Relaxed structures: RbBr

In RbBr, one Br atom in 16 was replaced by O, S or I. All runs used one cell of 32 atoms, in which the atoms and the lattice relaxed.

RbBr (Fm-3m), relaxed in r2SCAN (VASP):
{"group": "Fm-3m", "cell": {"a": 6.928}, "sites": [["Br", "4b", 0, 0, 0.5], ["Rb", "4a", 0, 0, 0]]}

O substituting for Br in RbBr (Fm-3m), 1 in 16, spin-polarized, relaxed in r2SCAN (VASP):
{"group": "Im-3m", "cell": {"a": 13.749}, "sites": [["Br", "6b", 0, 0, 0.5], ["Br", "24h", 0, 0.2483, 0.2483], ["O", "2a", 0, 0, 0], ["Rb", "8c", 0.25, 0.25, 0.25], ["Rb", "12d", 0, 0.25, 0.5], ["Rb", "12e", 0, 0, 0.233]]}

O substituting for Br in RbBr (Fm-3m), 1 in 16, spin-polarized, relaxed in PBEsol (Quantum ESPRESSO):
{"group": "Im-3m", "cell": {"a": 13.579}, "sites": [["Br", "6b", 0, 0, 0.5], ["Br", "24h", 0, 0.2482, 0.2482], ["O", "2a", 0, 0, 0], ["Rb", "8c", 0.25, 0.25, 0.25], ["Rb", "12d", 0, 0.25, 0.5], ["Rb", "12e", 0, 0, 0.2329]]}

S substituting for Br in RbBr (Fm-3m), 1 in 16, spin-polarized, relaxed in r2SCAN (VASP):
{"group": "Im-3m", "cell": {"a": 13.845}, "sites": [["Br", "6b", 0, 0, 0.5], ["Br", "24h", 0, 0.2499, 0.2499], ["Rb", "8c", 0.25, 0.25, 0.25], ["Rb", "12d", 0, 0.25, 0.5], ["Rb", "12e", 0, 0, 0.2486], ["S", "2a", 0, 0, 0]]}

S substituting for Br in RbBr (Fm-3m), 1 in 16, spin-polarized, relaxed in PBEsol (Quantum ESPRESSO):
{"group": "Im-3m", "cell": {"a": 13.669}, "sites": [["Br", "6b", 0, 0, 0.5], ["Br", "24h", 0, 0.2499, 0.2499], ["Rb", "8c", 0.25, 0.25, 0.25], ["Rb", "12d", 0, 0.25, 0.5], ["Rb", "12e", 0, 0, 0.2481], ["S", "2a", 0, 0, 0]]}

I substituting for Br in RbBr (Fm-3m), 1 in 16, relaxed in r2SCAN (VASP):
{"group": "Im-3m", "cell": {"a": 13.922}, "sites": [["Br", "6b", 0, 0, 0.5], ["Br", "24h", 0, 0.2508, 0.2508], ["I", "2a", 0, 0, 0], ["Rb", "8c", 0.25, 0.25, 0.25], ["Rb", "12d", 0, 0.25, 0.5], ["Rb", "12e", 0, 0, 0.257]]}

I substituting for Br in RbBr (Fm-3m), 1 in 16, relaxed in PBEsol (Quantum ESPRESSO):
{"group": "Im-3m", "cell": {"a": 13.749}, "sites": [["Br", "6b", 0, 0, 0.5], ["Br", "24h", 0, 0.2507, 0.2507], ["I", "2a", 0, 0, 0], ["Rb", "8c", 0.25, 0.25, 0.25], ["Rb", "12d", 0, 0.25, 0.5], ["Rb", "12e", 0, 0, 0.2569]]}
